Crystal record: CuNi7C2 (P4/mmm)

This crystal was modelled from VMn7N2 (P4/mmm; itself made from Mn4N by substitution) by replacing N by C, then replacing V by Cu, then replacing Mn by Ni.

Method
Structure relaxed by LDA in a DFT program. Relaxed separately: the machine-learned potential PET-OMat-S.

Computing times, on virtual CPUs of a shared Intel Xeon (Granite Rapids) server
Method | k-points | One run
LDA | 6×6×9 | 1.9 min on 4 CPUs
PET-OMat-S | n/a | under 1 s on 1 CPU
One run is the wall time to compute the 10-atom cell from scratch, at fixed geometry with those k-points, plus any analysis of its bands, orbitals and charges, which differs between methods.

The density of states is a broadened average over interpolated bands, and can be 20% or more from the value at the Fermi level itself. In a related crystal, the density of states at E_F still moved on a denser k-mesh. The formation energy's elemental references include diamond-cubic C. Bulk CuNi7C2 was computed with parallel spins. At its relaxed geometry under LDA, the lower of two antiparallel starts ends about 15 meV per magnetic atom higher, and no other order was tried.

Structure
The crystal is tetragonal (P4/mmm). Its primitive cell in POSCAR format:
CuNi7C2
1.0
5.1327 0 0
0 5.1327 0
0 0 3.7204
C Cu Ni
2 1 7
Direct
0 0 0.5
0.5 0.5 0.5
0 0 0
0 0.5 0
0.7504 0.7504 0.5
0.2496 0.7504 0.5
0.5 0 0
0.2496 0.2496 0.5
0.5 0.5 0
0.7504 0.2496 0.5

Properties
Property | LDA | PET-OMat-S
Formation energy (eV/atom) | 0.238 | 0.222
Spin moment per atom (μB) | 0.15 | n/a
Volume per atom (Å³) | 9.80 | 10.42
Bulk modulus (GPa) | n/a | 200
Density of states at E_F (states/eV per atom) | 1.16 | n/a

It has no band gap in LDA, and the states at the Fermi level are mainly Ni d.

Stability
At 0 K, PET-OMat-S finds a vibration that is very soft or unstable. In LDA it is unstable against its elements.